Computed properties of In2ScTiO6 (I4/m)

This crystal was derived from LaAlO3 (I4/mcm) by replacing Al by Ti, then replacing 50% of the Ti by Sc in an ordered pattern, then replacing La by In.

How was it computed?
We optimised the atoms and lattice with plane-wave PBE, keeping the symmetry. For comparison we relaxed it with the machine-learned potential MACE-MPA-0.

Computing times, on virtual CPUs of a shared Intel Xeon (Granite Rapids) server
Method | k-points | One run
PBE | 7×7×7 | 71 s on 1 CPU
r2SCAN | 7×7×7 | 50 s on 1 CPU
MACE-MPA-0 | n/a | 1.5 s on 1 CPU
One run is the wall time to compute the 10-atom cell from scratch, at fixed geometry with those k-points, plus any analysis of its bands, orbitals and charges, which differs between methods.

A machine-learned potential finds that this structure, once disturbed, distorts and gains at least 126 meV per atom. The density of states is a broadened average over interpolated bands, and can be 20% or more from the value at the Fermi level itself. A review of the runs doubts the density of states from r2SCAN, as a missing or small moment may come from starting with too little spin, or none.

Where are the atoms?
The crystal is tetragonal (I4/m). Its primitive cell in fractional coordinates:
a, b, c = 5.55, 5.55, 5.55 Å; α, β, γ = 119.35°, 119.35°, 91.14°
O 0.8249 0.3412 0.1661
O 0.1751 0.6588 0.8339
O 0.3412 0.1751 0.5163
O 0.6588 0.8249 0.4837
O 0.7421 0.7421 0
O 0.2579 0.2579 0
Sc 0 0 0
Ti 0.5 0.5 0
In 0.75 0.25 0.5
In 0.25 0.75 0.5

What is known of its stability?
At 0 K, MACE-MPA-0 finds it unstable, with imaginary vibration at the zone centre (down to 207i cm⁻¹).

What does the calculation predict?
Formation energy (eV/atom): PBE gives −2.170, MACE-MPA-0 gives −2.354
Volume per atom (Å³): PBE gives 12.21, MACE-MPA-0 gives 12.48
Density of states at E_F (states/eV per atom): PBE gives 0.25

It has no band gap in PBE, and the states at the Fermi level are mainly In s and O p.